Relaxed structures: TlCu2InCl6

One point defect at a time was put into TlCu2InCl6: Cl-on-In antisite; He interstitial. The perfect cell has 40 atoms. Its lattice was held, and the atoms relaxed.

TlCu2InCl6 (R-3), relaxed in PBEsol:
{"group": "R-3", "cell": {"a": 6.589, "c": 21.536}, "sites": [["Cl", "18f", 0.0103, 0.6533, 0.099], ["Cu", "6c", 0, 0, 0.2256], ["In", "3b", 0, 0, 0.5], ["Tl", "3a", 0, 0, 0]]}

A neutral Cl-on-In antisite in TlCu2InCl6 (R-3), 40-atom cell, spin-polarized, relaxed in PBEsol:
{"group": "R-3", "cell": {"a": 13.178, "c": 21.536}, "sites": [["Cl", "3b", 0, 0, 0.5], ["Cl", "18f", 0.0022, 0.3188, 0.1009], ["Cl", "18f", 0.0027, 0.1692, 0.8962], ["Cl", "18f", 0.0055, 0.8329, 0.4229], ["Cl", "18f", 0.0251, 0.8477, 0.7589], ["Cu", "6c", 0, 0, 0.2285], ["Cu", "18f", 0.007, 0.4935, 0.2305], ["In", "9d", 0, 0.5, 0.5], ["Tl", "3a", 0, 0, 0], ["Tl", "9e", 0, 0.5, 0]]}

A neutral He interstitial in TlCu2InCl6 (R-3), 40-atom cell, relaxed in PBEsol:
{"group": "R3", "cell": {"a": 13.178, "c": 21.536}, "sites": [["Cl", "9b", 0.0031, 0.8239, 0.6067], ["Cl", "9b", 0.0081, 0.184, 0.4074], ["Cl", "9b", 0.0115, 0.6695, 0.0748], ["Cl", "9b", 0.0255, 0.3381, 0.2644], ["Cl", "9b", 0.1616, 0.0002, 0.0479], ["Cl", "9b", 0.1646, 0.1494, 0.9139], ["Cl", "9b", 0.167, 0.1663, 0.276], ["Cl", "9b", 0.1738, 0.0165, 0.7396], ["Cu", "3a", 0, 0, 0.2863], ["Cu", "3a", 0, 0, 0.7311], ["Cu", "9b", 0.0008, 0.4953, 0.7225], ["Cu", "9b", 0.1582, 0.3377, 0.6058], ["He", "3a", 0, 0, 0.1546], ["In", "3a", 0, 0, 0.9822], ["In", "9b", 0.0001, 0.5071, 0.0056], ["Tl", "3a", 0, 0, 0.5076], ["Tl", "9b", 0.1625, 0.3447, 0.831]]}

A neutral He interstitial in TlCu2InCl6 (R-3), 40-atom cell, relaxed in r2SCAN:
{"group": "R3", "cell": {"a": 13.337, "c": 21.584}, "sites": [["Cl", "9b", 0.0019, 0.68, 0.9091], ["Cl", "9b", 0.0041, 0.1598, 0.5481], ["Cl", "9b", 0.005, 0.836, 0.7758], ["Cl", "9b", 0.0074, 0.1865, 0.9074], ["Cl", "9b", 0.0261, 0.3413, 0.7651], ["Cl", "9b", 0.1537, 0.6669, 0.7726], ["Cl", "9b", 0.163, 0.1489, 0.4131], ["Cl", "9b", 0.1737, 0.0164, 0.2399], ["Cu", "3a", 0, 0, 0.2318], ["Cu", "3a", 0, 0, 0.7879], ["Cu", "9b", 0.0013, 0.4987, 0.2221], ["Cu", "9b", 0.1612, 0.3376, 0.1048], ["He", "3a", 0, 0, 0.6569], ["In", "3a", 0, 0, 0.4808], ["In", "9b", 0.1624, 0.8281, 0.8393], ["Tl", "3a", 0, 0, 0.0068], ["Tl", "9b", 0.1638, 0.3497, 0.3307]]}
